Relaxed structures from a DFT study of Nb on Ge's site in GeSi (F-43m); ordered model, Nb relaxed off the site

They can include metastable forms, forms that only their symmetry keeps from distorting, and reference structures, such as a clean host or a free molecule. Many lattices were held, and may come from another functional.

A supercell with the defect (31 Ge, 1 Nb and 32 Si atoms, charge +1), relaxed in r2SCAN:
64
Lattice="0 11.1066 0 -11.1066 0 0 0 0 11.1066" pbc="T T T"
Ge -2.676 2.675 0.002
Nb -10.604 10.601 0.504
Si -4.175 1.405 1.386
Si -9.717 1.613 1.391
Si -6.924 4.201 1.397
Si -1.407 4.173 1.386
Si -4.203 6.922 1.398
Si -9.737 6.953 1.371
Si -6.955 9.735 1.371
Si -1.616 9.715 1.391
Ge -8.365 0.018 2.743
Ge -0.02 8.364 2.742
Ge -2.852 0.039 2.839
Ge -5.553 2.796 2.778
Ge -0.041 2.85 2.839
Ge -8.339 5.576 2.769
Ge -2.798 5.551 2.777
Ge -5.578 8.337 2.769
Si -6.948 1.411 4.16
Si -1.393 1.391 4.183
Si -9.71 4.201 4.184
Si -4.159 4.158 4.188
Si -6.945 6.943 4.163
Si -1.413 6.946 4.16
Si -9.737 9.735 4.153
Si -4.203 9.708 4.184
Ge -8.339 8.337 5.53
Ge -5.541 0.016 5.567
Ge -0.004 0.003 5.56
Ge -8.33 2.796 5.555
Ge -2.772 2.77 5.583
Ge -0.017 5.539 5.567
Ge -5.556 5.554 5.552
Ge -2.798 8.329 5.554
Si -9.721 1.405 6.933
Si -6.92 4.158 6.948
Si -9.71 6.922 6.905
Si -4.159 6.918 6.948
Si -6.924 9.709 6.905
Si -1.407 9.72 6.933
Si -4.11 1.366 6.998
Si -1.368 4.108 6.998
Ge -8.268 0.039 8.256
Ge -5.524 2.77 8.336
Ge -2.772 5.523 8.336
Ge -8.33 5.551 8.31
Ge -5.553 8.329 8.31
Ge -0.041 8.267 8.256
Ge 0.001 2.674 8.432
Ge -2.676 11.104 8.432
Si -9.717 9.715 9.492
Si -6.924 1.391 9.715
Si -4.11 4.108 9.74
Si -9.721 4.173 9.701
Si -6.948 6.946 9.695
Si -1.393 6.922 9.715
Si -4.175 9.72 9.701
Si -1.107 1.105 10.002
Ge -5.548 0.003 11.104
Ge -8.269 2.85 11.067
Ge -5.541 5.539 11.09
Ge -0.005 5.546 11.103
Ge -2.852 8.267 11.067
Ge -8.365 8.363 11.088

A supercell with the defect (107 Ge, 1 Nb and 108 Si atoms, charge +1), relaxed in r2SCAN:
216
Lattice="0 16.6599 0 -16.6599 0 0 0 0 16.6599" pbc="T T T"
Ge -2.667 2.667 0.01
Ge -8.324 2.778 -0.001
Ge -5.516 5.516 0.003
Ge -16.655 5.553 0.004
Ge -2.777 8.325 -0.001
Ge -5.553 16.655 0.004
Nb -16.161 16.162 0.498
Si -9.714 1.393 1.388
Si -4.177 1.402 1.39
Si -15.275 1.621 1.386
Si -12.456 4.209 1.399
Si -6.942 4.168 1.39
Si -1.402 4.177 1.39
Si -15.272 6.947 1.388
Si -4.169 6.942 1.39
Si -9.711 6.955 1.392
Si -12.503 9.728 1.382
Si -6.956 9.711 1.392
Si -1.393 9.713 1.388
Si -15.289 12.501 1.371
Si -9.729 12.503 1.382
Si -4.21 12.455 1.399
Si -12.502 15.289 1.371
Si -6.947 15.271 1.388
Si -1.622 15.274 1.386
Ge -13.93 0.014 2.73
Ge -0.014 13.93 2.73
Ge -8.331 0.002 2.776
Ge -2.859 0.036 2.848
Ge -11.098 2.788 2.772
Ge -5.562 2.786 2.783
Ge -0.035 2.86 2.848
Ge -13.88 5.569 2.779
Ge -8.33 5.559 2.777
Ge -2.786 5.563 2.783
Ge -11.109 8.342 2.772
Ge -5.558 8.33 2.777
Ge -0.002 8.332 2.776
Ge -13.89 11.119 2.769
Ge -8.342 11.11 2.772
Ge -2.787 11.099 2.772
Ge -11.118 13.891 2.769
Ge -5.568 13.88 2.779
Si -12.52 1.415 4.141
Si -1.416 12.519 4.141
Si -6.948 1.39 4.169
Si -1.397 1.396 4.183
Si -15.262 4.209 4.204
Si -9.715 4.171 4.173
Si -4.169 4.168 4.17
Si -6.942 6.941 4.171
Si -1.391 6.947 4.169
Si -12.494 6.955 4.167
Si -15.278 9.728 4.157
Si -9.722 9.722 4.165
Si -4.171 9.715 4.173
Si -12.501 12.501 4.159
Si -6.956 12.493 4.167
Si -15.289 15.289 4.159
Si -9.729 15.277 4.157
Si -4.21 15.261 4.204
Ge -11.126 0.007 5.533
Ge -11.111 11.112 5.548
Ge -0.006 11.126 5.533
Ge -13.89 13.891 5.541
Ge -5.577 0.009 5.576
Ge -0.008 0.009 5.561
Ge -13.888 2.788 5.561
Ge -8.328 2.782 5.559
Ge -2.786 2.786 5.567
Ge -11.106 5.562 5.553
Ge -5.554 5.554 5.562
Ge -0.008 5.578 5.576
Ge -13.887 8.342 5.55
Ge -8.332 8.332 5.553
Ge -2.781 8.328 5.559
Ge -5.562 11.107 5.553
Ge -8.342 13.888 5.55
Ge -2.787 13.888 5.561
Si -15.273 1.393 6.946
Si -9.724 1.392 6.937
Si -12.488 4.171 6.945
Si -9.716 6.943 6.945
Si -15.269 6.955 6.949
Si -12.495 9.722 6.938
Si -6.944 9.715 6.945
Si -1.392 9.723 6.937
Si -15.278 12.503 6.932
Si -9.722 12.494 6.938
Si -4.171 12.487 6.945
Si -12.503 15.277 6.932
Si -6.956 15.268 6.949
Si -1.393 15.272 6.946
Si -4.169 1.388 6.952
Si -6.936 4.162 6.954
Si -1.389 4.168 6.952
Si -4.163 6.936 6.954
Ge -13.883 0.002 8.328
Ge -8.324 0.006 8.335
Ge -2.777 0.001 8.335
Ge -11.1 2.782 8.332
Ge -5.546 2.777 8.347
Ge -0.001 2.778 8.335
Ge -2.776 5.546 8.347
Ge -13.882 5.559 8.33
Ge -8.326 5.554 8.333
Ge -11.106 8.332 8.327
Ge -5.554 8.327 8.333
Ge -0.005 8.325 8.335
Ge -13.887 11.11 8.317
Ge -8.332 11.107 8.327
Ge -2.781 11.101 8.332
Ge -11.109 13.888 8.317
Ge -5.558 13.883 8.33
Ge -0.002 13.884 8.328
Si -12.492 1.39 9.713
Si -6.92 1.382 9.741
Si -1.386 1.385 9.725
Si -15.27 4.168 9.718
Si -9.707 4.162 9.724
Si -4.152 4.152 9.743
Si -12.489 6.941 9.719
Si -6.936 6.935 9.724
Si -1.383 6.919 9.741
Si -15.269 9.711 9.705
Si -9.716 9.715 9.717
Si -4.163 9.706 9.724
Si -12.494 12.493 9.705
Si -6.942 12.489 9.719
Si -1.391 12.491 9.713
Si -15.272 15.271 9.713
Si -9.711 15.268 9.705
Si -4.169 15.27 9.718
Ge -11.083 0.009 11.082
Ge -13.876 2.786 11.097
Ge -8.313 2.777 11.114
Ge -2.76 2.761 11.137
Ge -16.656 5.516 11.144
Ge -5.546 5.546 11.114
Ge -11.097 5.554 11.106
Ge -13.882 8.33 11.101
Ge -8.326 8.327 11.106
Ge -2.776 8.313 11.114
Ge -11.106 11.107 11.097
Ge -5.554 11.098 11.106
Ge -0.008 11.084 11.082
Ge -13.88 13.88 11.091
Ge -8.33 13.883 11.101
Ge -2.786 13.876 11.097
Ge -16.655 16.655 11.107
Ge -5.516 16.657 11.144
Si -15.271 1.402 12.483
Si -9.708 1.388 12.492
Si -12.49 4.168 12.491
Si -6.918 4.152 12.508
Si -15.27 6.942 12.492
Si -9.707 6.936 12.498
Si -4.152 6.917 12.508
Si -12.488 9.715 12.489
Si -6.936 9.706 12.498
Si -1.389 9.708 12.492
Si -15.262 12.455 12.451
Si -9.715 12.487 12.489
Si -4.169 12.49 12.491
Si -12.456 15.261 12.451
Si -6.942 15.27 12.492
Si -1.402 15.27 12.483
Si -4.097 1.361 12.563
Si -1.362 4.097 12.563
Ge -13.812 0.036 13.8
Ge -0.035 13.812 13.8
Ge -8.324 0.001 13.882
Ge -11.092 2.786 13.874
Ge -5.522 2.761 13.899
Ge -8.313 5.546 13.883
Ge -2.76 5.523 13.899
Ge -13.876 5.563 13.874
Ge -11.1 8.328 13.878
Ge -5.546 8.313 13.883
Ge -0.001 8.325 13.882
Ge -13.888 11.099 13.872
Ge -8.328 11.101 13.878
Ge -2.786 11.093 13.874
Ge -11.098 13.888 13.872
Ge -5.562 13.876 13.874
Ge -16.65 2.667 13.993
Ge -2.667 16.65 13.993
Si -15.275 15.274 15.039
Si -12.52 12.519 15.245
Si -12.477 1.396 15.264
Si -6.935 1.385 15.275
Si -4.097 4.097 15.299
Si -15.271 4.177 15.258
Si -9.708 4.168 15.272
Si -12.492 6.947 15.269
Si -6.92 6.919 15.278
Si -1.386 6.935 15.275
Si -15.273 9.713 15.267
Si -9.724 9.723 15.268
Si -4.169 9.708 15.272
Si -6.948 12.491 15.269
Si -1.397 12.477 15.264
Si -9.714 15.272 15.267
Si -4.177 15.27 15.258
Si -1.099 1.099 15.561
Ge -13.812 2.86 16.624
Ge -2.859 13.812 16.624
Ge -13.93 13.93 16.645
Ge -11.098 0.009 16.651
Ge -11.083 5.578 16.651
Ge -13.883 8.332 16.658
Ge -8.324 8.325 16.654
Ge -11.126 11.126 16.653
Ge -5.577 11.084 16.651
Ge -0.008 11.099 16.651
Ge -8.331 13.884 16.658

A supercell with the defect (31 Ge, 1 Nb and 32 Si atoms, charge +1), relaxed in HSE06 with r2SCAN's correction to the forces for the k-mesh:
64
Lattice="0 11.0927 0 -11.0927 0 0 0 0 11.0927" pbc="T T T"
Ge -5.536 0.001 0
Ge -2.668 2.669 0.003
Ge 0 5.537 -0.001
Nb -10.582 10.585 0.508
Si -4.168 1.401 1.388
Si -9.708 1.612 1.384
Si -6.914 4.194 1.398
Si -1.404 4.165 1.387
Si -9.723 6.942 1.374
Si -4.196 6.912 1.398
Si -6.942 9.719 1.374
Si -1.611 9.703 1.39
Ge -8.356 0.012 2.736
Ge -0.015 8.356 2.737
Ge -2.844 0.04 2.837
Ge -5.543 2.793 2.773
Ge -0.041 2.845 2.837
Ge -2.791 5.544 2.774
Ge -8.324 5.569 2.767
Ge -5.566 8.325 2.768
Si -6.942 1.409 4.152
Si -1.389 1.385 4.183
Si -9.697 4.195 4.18
Si -4.153 4.151 4.185
Si -6.934 6.932 4.161
Si -1.411 6.938 4.155
Si -9.723 9.719 4.152
Si -4.196 9.695 4.181
Ge -8.318 2.794 5.547
Ge -5.545 5.547 5.547
Ge -8.324 8.326 5.524
Ge -2.791 8.32 5.549
Ge -5.533 0.017 5.559
Ge 0 0.001 5.556
Ge -2.765 2.767 5.577
Ge -0.017 5.534 5.559
Si -9.707 1.403 6.927
Si -6.91 4.151 6.942
Si -9.697 6.913 6.899
Si -4.153 6.909 6.942
Si -6.914 9.695 6.899
Si -1.404 9.706 6.928
Si -4.102 1.363 6.992
Si -1.364 4.101 6.992
Ge -8.252 0.042 8.246
Ge -0.041 8.256 8.248
Ge -5.513 2.767 8.326
Ge -8.318 5.546 8.3
Ge -2.765 5.516 8.326
Ge -5.543 8.32 8.3
Ge -11.089 2.67 8.423
Ge -2.668 11.09 8.425
Si -9.708 9.709 9.481
Si -6.91 1.387 9.707
Si -4.103 4.102 9.73
Si -9.707 4.166 9.691
Si -6.943 6.941 9.684
Si -1.389 6.91 9.708
Si -4.167 9.706 9.692
Si -1.1 1.102 9.992
Ge -8.252 2.847 11.051
Ge -5.534 5.534 11.076
Ge -2.844 8.256 11.053
Ge -8.356 8.357 11.081

A supercell with the defect (31 Ge, 1 Nb and 32 Si atoms, charge +1), relaxed in PBEsol with r2SCAN's correction to the forces for the k-mesh:
64
Lattice="0 11.1205 0 -11.1205 0 0 0 0 11.1205" pbc="T T T"
Nb -10.571 10.572 0.549
Si -4.178 1.411 1.385
Si -9.765 1.62 1.357
Si -6.931 4.209 1.405
Si -1.412 4.177 1.385
Si -4.21 6.929 1.405
Si -9.753 6.971 1.369
Si -6.972 9.752 1.369
Si -1.621 9.764 1.357
Ge -8.391 0.027 2.728
Ge -0.026 8.392 2.728
Ge -2.861 0.043 2.847
Ge -5.557 2.801 2.784
Ge -0.041 2.862 2.847
Ge -8.351 5.59 2.769
Ge -2.8 5.558 2.784
Ge -5.589 8.352 2.769
Si -9.753 9.752 4.149
Si -6.961 1.408 4.161
Si -1.394 1.393 4.188
Si -9.717 4.209 4.191
Si -4.161 4.16 4.2
Si -6.955 6.954 4.167
Si -1.409 6.959 4.161
Si -4.21 9.716 4.191
Ge -8.351 8.352 5.53
Ge -5.541 0.02 5.578
Ge -0.003 0.004 5.566
Ge -8.335 2.801 5.562
Ge -2.771 2.772 5.598
Ge -0.019 5.542 5.578
Ge -5.563 5.564 5.557
Ge -2.8 8.336 5.562
Si -9.737 1.411 6.944
Si -9.717 6.929 6.911
Si -6.931 9.716 6.911
Si -1.412 9.736 6.944
Si -4.098 1.36 7.023
Si -1.361 4.097 7.023
Si -6.921 4.16 6.96
Si -4.161 6.92 6.96
Ge -8.273 0.043 8.258
Ge -5.522 2.772 8.349
Ge -2.771 5.523 8.349
Ge -8.335 5.558 8.319
Ge -5.557 8.336 8.319
Ge -0.041 8.274 8.258
Ge -2.646 0.006 8.473
Ge -0.005 2.647 8.473
Si -9.765 9.764 9.501
Si -6.934 1.393 9.728
Si -9.737 4.177 9.71
Si -1.394 6.932 9.728
Si -6.961 6.959 9.712
Si -4.178 9.736 9.71
Si -4.098 4.097 9.761
Si -1.032 1.03 10.09
Ge -5.553 0.004 11.117
Ge -2.646 2.647 11.114
Ge -8.273 2.862 11.078
Ge -5.541 5.542 11.1
Ge -0.003 5.554 11.117
Ge -2.861 8.274 11.078
Ge -8.391 8.392 11.093
